Relaxed structures: InTe

In InTe, one Te atom in 16 was replaced by S, Se or I. All runs used one cell of 32 atoms, in which the atoms and the lattice relaxed.

S substituting for Te in InTe (Fm-3m), 1 in 16, relaxed in PBEsol (VASP):
{"group": "Im-3m", "cell": {"a": 12.257}, "sites": [["In", "8c", 0.25, 0.25, 0.25], ["In", "12d", 0, 0.25, 0.5], ["In", "12e", 0, 0, 0.2376], ["S", "2a", 0, 0, 0], ["Te", "6b", 0, 0, 0.5], ["Te", "24h", 0, 0.2489, 0.2489]]}

Se substituting for Te in InTe (Fm-3m), 1 in 16, relaxed in r2SCAN (VASP):
{"group": "Im-3m", "cell": {"a": 12.421}, "sites": [["In", "8c", 0.25, 0.25, 0.25], ["In", "12d", 0, 0.25, 0.5], ["In", "12e", 0, 0, 0.2427], ["Se", "2a", 0, 0, 0], ["Te", "6b", 0, 0, 0.5], ["Te", "24h", 0, 0.2491, 0.2491]]}

Se substituting for Te in InTe (Fm-3m), 1 in 16, relaxed in PBEsol (VASP):
{"group": "Im-3m", "cell": {"a": 12.279}, "sites": [["In", "8c", 0.25, 0.25, 0.25], ["In", "12d", 0, 0.25, 0.5], ["In", "12e", 0, 0, 0.2428], ["Se", "2a", 0, 0, 0], ["Te", "6b", 0, 0, 0.5], ["Te", "24h", 0, 0.2494, 0.2494]]}

I substituting for Te in InTe (Fm-3m), 1 in 16, relaxed in PBEsol (VASP):
{"group": "Im-3m", "cell": {"a": 12.376}, "sites": [["I", "2a", 0, 0, 0], ["In", "8c", 0.25, 0.25, 0.25], ["In", "12d", 0, 0.25, 0.5], ["In", "12e", 0, 0, 0.2583], ["Te", "6b", 0, 0, 0.5], ["Te", "24h", 0, 0.2495, 0.2495]]}
